Relaxed structures: Co2PdPtNi2

A uniaxial stress strained Co2PdPtNi2 along [0001]. Positive strain is tensile. The atoms and the rest of the lattice relaxed, so that the only stress is the imposed one.

Co2PdPtNi2 (P3m1), spin-polarized, relaxed in PBEsol:
{"group": "P3m1", "cell": {"a": 2.607, "c": 12.419}, "sites": [["Co", "1a", 0, 0, 0.4939], ["Co", "1a", 0, 0, 0.9918], ["Ni", "1c", "2/3", "1/3", 0.342], ["Ni", "1c", "2/3", "1/3", 0.8399], ["Pd", "1b", "1/3", "2/3", 0.6663], ["Pt", "1b", "1/3", "2/3", 0.1661]]}

Co2PdPtNi2 (P3m1), -1.6% uniaxial strain along [0001], spin-polarized, relaxed in PBEsol:
{"group": "P3m1", "cell": {"a": 2.617, "c": 12.22}, "sites": [["Co", "1a", 0, 0, 0.4941], ["Co", "1a", 0, 0, 0.9917], ["Ni", "1c", "2/3", "1/3", 0.342], ["Ni", "1c", "2/3", "1/3", 0.8397], ["Pd", "1b", "1/3", "2/3", 0.6663], ["Pt", "1b", "1/3", "2/3", 0.1662]]}

Co2PdPtNi2 (P3m1), -0.8% uniaxial strain along [0001], spin-polarized, relaxed in PBEsol:
{"group": "P3m1", "cell": {"a": 2.612, "c": 12.319}, "sites": [["Co", "1a", 0, 0, 0.494], ["Co", "1a", 0, 0, 0.9918], ["Ni", "1c", "2/3", "1/3", 0.342], ["Ni", "1c", "2/3", "1/3", 0.8398], ["Pd", "1b", "1/3", "2/3", 0.6663], ["Pt", "1b", "1/3", "2/3", 0.1661]]}

Co2PdPtNi2 (P3m1), +0.8% uniaxial strain along [0001], spin-polarized, relaxed in PBEsol:
{"group": "P3m1", "cell": {"a": 2.602, "c": 12.518}, "sites": [["Co", "1a", 0, 0, 0.4939], ["Co", "1a", 0, 0, 0.9918], ["Ni", "1c", "2/3", "1/3", 0.342], ["Ni", "1c", "2/3", "1/3", 0.84], ["Pd", "1b", "1/3", "2/3", 0.6662], ["Pt", "1b", "1/3", "2/3", 0.1661]]}

Co2PdPtNi2 (P3m1), +1.6% uniaxial strain along [0001], spin-polarized, relaxed in PBEsol:
{"group": "P3m1", "cell": {"a": 2.597, "c": 12.617}, "sites": [["Co", "1a", 0, 0, 0.4937], ["Co", "1a", 0, 0, 0.9918], ["Ni", "1c", "2/3", "1/3", 0.342], ["Ni", "1c", "2/3", "1/3", 0.8401], ["Pd", "1b", "1/3", "2/3", 0.6662], ["Pt", "1b", "1/3", "2/3", 0.166]]}

Co2PdPtNi2 (P3m1), +1.6% uniaxial strain along [0001], other dimensions held, spin-polarized, relaxed in PBEsol:
{"group": "P3m1", "cell": {"a": 2.607, "c": 12.617}, "sites": [["Co", "1a", 0, 0, 0.4937], ["Co", "1a", 0, 0, 0.9919], ["Ni", "1c", "2/3", "1/3", 0.342], ["Ni", "1c", "2/3", "1/3", 0.8402], ["Pd", "1b", "1/3", "2/3", 0.6662], ["Pt", "1b", "1/3", "2/3", 0.166]]}
